Relaxed structures: Rh3Co

In Rh3Co, every Co atom was replaced by Ni or Ir. Each began in the structure of Rh3Co, and the atoms and the lattice relaxed within its symmetry.

Rh3Ir (P63/mmc), relaxed in PBEsol (VASP):
{"group": "P6_3/mmc", "cell": {"a": 5.39, "c": 4.349}, "sites": [["Ir", "2d", "1/3", "2/3", 0.75], ["Rh", "6h", 0.1669, 0.3337, 0.25]]}

Rh3Ir (P63/mmc), held on the lattice of Rh3Co, relaxed in PBEsol (VASP):
{"group": "P6_3/mmc", "cell": {"a": 5.298, "c": 4.255}, "sites": [["Ir", "2d", "1/3", "2/3", 0.75], ["Rh", "6h", 0.1665, 0.333, 0.25]]}
